Computed properties of CuCPS (R3m)

CuCPS was built from CuCNS (R3m) by replacing N by P.

The geometry is from HSE06 (VASP, 520 eV cutoff) under symmetry constraints. Single-point runs followed with RPA@r2SCAN (VASP). Values from r2SCAN (VASP) and mBEEF (VASP) follow a separate relaxation.

Computing times, on virtual CPUs of a shared Intel Xeon server
Method | k-points | One run
HSE06 (VASP) | 6×6×6 | not given
r2SCAN (VASP) | 7×7×7 | not given
mBEEF (VASP) | 7×7×7 | not given
MS2 (GPAW) | 7×7×7 | 4.2 min on 4 CPUs
r2SCANh (VASP) | 4×4×4 | not given
RPA@r2SCAN (VASP) | n/a | not given
One run is the wall time to compute the 4-atom cell from scratch, at fixed geometry with those k-points, plus any analysis of its bands, orbitals and charges, which differs between methods. Semilocal runs correct the energies, forces and stresses of HSE06 (VASP) for a coarse k-mesh, and a single run's time leaves them out. The RPA's time for a cell covers about twenty starts of its program, on the primitive cell and several k-meshes, which count as one run.

The formation energy's elemental references include diamond-cubic C, orthorhombic P and the S8 molecule. The RPA's numerical error is about 5 meV per atom in a crystal with a clear gap and 15 in one without, or at times three times that, so it doesn't resolve smaller differences. mBEEF is a meta-GGA that was fitted to molecules, solids and adsorption together. mBEEF typically makes a semiconductor's gap 0.5 eV too narrow.

Property | Method and value
Band gap (eV) | HSE06 gives 1.52, r2SCAN gives 0.63, mBEEF gives 0.95
Formation energy (eV/atom) | HSE06 gives 0.497, r2SCAN gives 0.457, RPA@r2SCAN gives 0.464, mBEEF gives 0.492
Volume per atom (Å³) | HSE06 gives 20.49, r2SCAN gives 19.60, mBEEF gives 20.24
Harmonic-mean electron mass (m_e) | r2SCAN gives 0.714, mBEEF gives 0.835
Harmonic-mean hole mass (m_e) | r2SCAN gives 0.52, mBEEF gives 0.58

In HSE06 the gap is indirect; the valence edge is mainly S p and Cu d. MS2 in the program GPAW disagrees on the formation energy, giving 0.650 eV/atom.

At 0 K, PBEsol in the program GPAW finds a vibration that is very soft or unstable, though AM05 in the program Quantum ESPRESSO finds no imaginary vibration at the zone centre. In HSE06 it is unstable against its elements.

Trigonal, R3m (No. 160, hexagonal axes), with a = 3.946 Å, c = 18.229 Å
C 3a (0, 0, 0.1983)
P 3a (0, 0, 0.1139)
S 3a (0, 0, 0.2895)
Cu 3a (0, 0, 0.9907)

Cu has 1 P at 2.25 and 3 S at 2.36 Å.